Crystal record: K2Ni4TeSe3 (Amm2)

K2Ni4TeSe3 was derived from KCo2S2 (I4/mmm) by replacing Co by Ni, then replacing S by Te, then replacing 75% of the Te by Se in an ordered pattern.

Method
Our DFT code relaxed the cell in r2SCAN, with our DFT code's soft PAW datasets, plane waves to 500 eV, Gaussian smearing of 0.1 eV. A copy was also relaxed with the hybrid HSE06 (our DFT code), PBEsol (our DFT code) and the machine-learned potential SevenNet-0.

Computing times, on virtual CPUs of a shared AMD EPYC server
Method | k-points | One run
r2SCAN (our DFT code) | 6×6×6 | 2.4 min on 1 CPU
r2SCAN (VASP) | 6×6×6 | not given
PBEsol (our DFT code) | 6×6×6 | 92 s on 1 CPU
MS1 (VASP) | 6×6×6 | not given
HISS (our DFT code) | 6×6×6 | 1.8 min on 8 CPUs
HSE06 (our DFT code) | 6×6×6 | 1.7 min on 8 CPUs
SevenNet-0 | n/a | under 1 s on 1 CPU
PBEsol+DMFT (w2dynamics) | 6×6×6 | not given
One run is the wall time to compute the 10-atom cell from scratch, at fixed geometry with those k-points, plus any analysis of its bands, orbitals and charges, which differs between methods. DMFT's k-points and times are for primitive cells, which can have fewer atoms, and one run covers its bands and all the iterations of its loop.

The properties listed below are for a state with no moment on Ni. HSE06 tends to make a metal's bands too wide and its moments too large, so a GGA is often nearer to measurement. The density of states is a broadened average over interpolated bands, and can be 20% or more from the value at the Fermi level itself.

Structure
The crystal is orthorhombic (Amm2). Its primitive cell in extended XYZ format, in Å:
10
Lattice="4.0557 4.0557 0 -4.048 4.048 0 -2.0278 -2.0278 6.4344" pbc="T T T"
Se 0.004 4.052 4.431
Se 0 0 4.51
Se -2.024 2.024 1.79
Te 2.028 2.028 2.077
K 2.028 2.028 6.306
K -2.024 2.024 6.395
Ni -0.189 2.014 3.274
Ni -3.859 2.034 3.274
Ni -2.014 0.189 3.274
Ni -2.034 3.859 3.274

Properties
Property | Method and value
Formation energy (eV/atom) | r2SCAN gives −0.556, HSE06 gives −0.530, PBEsol gives −0.492, SevenNet-0 gives −0.545
Volume per atom (Å³) | r2SCAN gives 21.13, HSE06 gives 21.36, PBEsol gives 20.20, SevenNet-0 gives 22.34
Bulk modulus (GPa) | SevenNet-0 gives 26
Density of states within 0.4 eV of E_F (states/eV per atom) | r2SCAN gives 0.83, HSE06 gives 0.36, PBEsol gives 1.02

It has no band gap in r2SCAN, and the states at the Fermi level are mainly Ni d. It has none in HSE06 either. Dynamical mean-field theory (PBEsol+DMFT in w2dynamics; U = 8.5 eV and J = 0.93 eV on Ni d; a static U of 3 eV on Se p and 2 eV on Te p) describes the paramagnet at 600 K. Such results depend on U and J, and some true Mott insulators stay metals. The paramagnet is a Fermi liquid. It has a mass enhancement of 1.7 and no large unscreened d moment.

Stability
At 0 K, PBEsol finds no imaginary vibration at the zone centre.